Relaxed structures: AgNi2VS4

Biaxial strain was applied to AgNi2VS4 in the (001) plane. Positive strain is tensile. The atoms and the rest of the lattice relaxed, so that the only stress is the imposed one.

AgNi2VS4 (P-42m), -1% biaxial strain in the (001) plane, spin-polarized, relaxed in PBEsol (VASP):
{"group": "P-42m", "cell": {"a": 5.205, "c": 5.719}, "sites": [["Ag", "1a", 0, 0, 0], ["Ni", "2f", 0, 0.5, 0.5], ["S", "4n", 0.2518, 0.2518, 0.2911], ["V", "1c", 0, 0, 0.5]]}

AgNi2VS4 (P-42m), +1% biaxial strain in the (001) plane, spin-polarized, relaxed in PBEsol (VASP):
{"group": "P-42m", "cell": {"a": 5.311, "c": 5.65}, "sites": [["Ag", "1a", 0, 0, 0], ["Ni", "2f", 0, 0.5, 0.5], ["S", "4n", 0.2495, 0.2495, 0.2946], ["V", "1c", 0, 0, 0.5]]}

AgNi2VS4 (P-42m), +2% biaxial strain in the (001) plane, spin-polarized, relaxed in PBEsol (VASP):
{"group": "P-42m", "cell": {"a": 5.363, "c": 5.62}, "sites": [["Ag", "1a", 0, 0, 0], ["Ni", "2f", 0, 0.5, 0.5], ["S", "4n", 0.2483, 0.2483, 0.2963], ["V", "1c", 0, 0, 0.5]]}

AgNi2VS4 (P-42m), +2% biaxial strain in the (001) plane, other dimensions held, spin-polarized, relaxed in PBEsol (VASP):
{"group": "P-42m", "cell": {"a": 5.363, "c": 5.683}, "sites": [["Ag", "1a", 0, 0, 0], ["Ni", "2f", 0, 0.5, 0.5], ["S", "4n", 0.2475, 0.2475, 0.2973], ["V", "1c", 0, 0, 0.5]]}
